RbCuTe (P-6m2)

This crystal was modelled from KCuTe (P-6m2) by replacing K by Rb.

Method
Structure relaxed by r2SCAN in the program VASP. Also run on that structure: G0W0@PBEsol (VASP).

Computing times, on virtual CPUs of a shared Intel Xeon server
Method | k-points | One run
r2SCAN (VASP) | 7×7×5 | not given
SCAN (GPAW) | 7×7×5 | 83 s on 2 CPUs
TASK (GPAW) | 7×7×5 | 60 s on 2 CPUs
CAM-B3LYP (VASP) | 4×4×3 | not given
HSE06 (VASP) | 4×4×3 | not given
G0W0@PBEsol (VASP) | 5×5×4 | not given
evGW0@r2SCAN (VASP) | 3×3×2 | not given
RPA@r2SCAN (VASP) | n/a | not given
One run is the wall time to compute the 3-atom cell from scratch, at fixed geometry with those k-points, plus any analysis of its bands, orbitals and charges, which differs between methods. The RPA's time for a cell covers about twenty starts of its program, on the primitive cell and several k-meshes, which count as one run.

The G0W0@PBEsol gap is rough, as its basis and k-mesh aren't fully converged. Spin-orbit coupling is left out of the properties listed below, though the crystal holds Te. For the thermal conductivity, force constants were fitted to randomly displaced supercells, with k-meshes of their own, for the phonons' Boltzmann equation with three-phonon, four-phonon and isotope scattering. The crystal is perfect, ordered and at its 0 K volume, and conduction and scattering by electrons are left out. With r2SCAN or PBEsol, half of about 90 measured crystals came within a fifth and nine in ten within a factor of 2, not counting the softest and most anharmonic, for which no value is given. Where no program gave Born charges under r2SCAN, PBEsol's were used, which in eleven tests changed a value by up to 4%.

Structure
Hexagonal, P-6m2 (No. 187), with a = 4.461 Å, c = 5.399 Å
Rb 1a (0, 0, 0)
Cu 1d (1/3, 2/3, 1/2)
Te 1f (2/3, 1/3, 1/2)

Stability
At 0 K, r2SCAN finds no imaginary vibration at the zone centre. The RPA's numerical error is about 5 meV per atom in a crystal with a clear gap and 15 in one without, or at times three times that, so it doesn't resolve smaller differences. In RPA@r2SCAN (VASP), at the r2SCAN geometry, this crystal's formation energy from the elements is −0.743 eV/atom.

Properties
Method | Band gap (eV) | Formation energy (eV/atom) | Volume per atom (Å³) | Mean lattice thermal conductivity at 300 K (W/(m K))
r2SCAN | 0.88 | −0.699 | 31.02 | 2.69
G0W0@PBEsol | 1.25 | n/a | n/a | n/a

In r2SCAN the gap is indirect; the valence edge is mainly Cu d and Te p; the conduction edge is mainly Te s, Cu s and Cu d. The self-consistent evGW0@r2SCAN in the program VASP gives a band gap of 1.36 eV. CAM-B3LYP typically makes a semiconductor's gap 2.5 eV too wide. The hybrid CAM-B3LYP in the program VASP disagrees on the band gap, giving 4.06 eV. All-electron LDA in the program Elk disagrees on the band gap, giving 0.33 eV.